Relaxed structures: LaBiO4

In LaBiO4, a fraction x of the Bi atoms was replaced by Sb. Every composition used one cell of 12 atoms with 2 of these sites, and the atoms and the lattice relaxed.

La2BiSbO8 (C2), relaxed in PBEsol (VASP):
{"group": "C2", "cell": {"a": 7.281, "b": 11.388, "c": 5.222, "beta": 127.93}, "sites": [["Bi", "2a", 0, 0.4083, 0], ["La", "2a", 0, 0.8571, 0], ["La", "2b", 0, 0.1393, 0.5], ["O", "4c", 0.1531, 0.7078, 0.417], ["O", "4c", 0.158, 0.2872, 0.907], ["O", "4c", 0.2242, 0.4727, 0.4815], ["O", "4c", 0.2251, 0.5343, 0.9634], ["Sb", "2b", 0, 0.5914, 0.5]]}

La2BiSbO8 (C2), relaxed in r2SCAN (VASP):
{"group": "C2", "cell": {"a": 7.307, "b": 11.457, "c": 5.225, "beta": 127.78}, "sites": [["Bi", "2a", 0, 0.4089, 0], ["La", "2a", 0, 0.8565, 0], ["La", "2b", 0, 0.1394, 0.5], ["O", "4c", 0.152, 0.7058, 0.4179], ["O", "4c", 0.1567, 0.289, 0.9066], ["O", "4c", 0.2216, 0.4721, 0.4785], ["O", "4c", 0.2224, 0.5352, 0.9596], ["Sb", "2b", 0, 0.5908, 0.5]]}
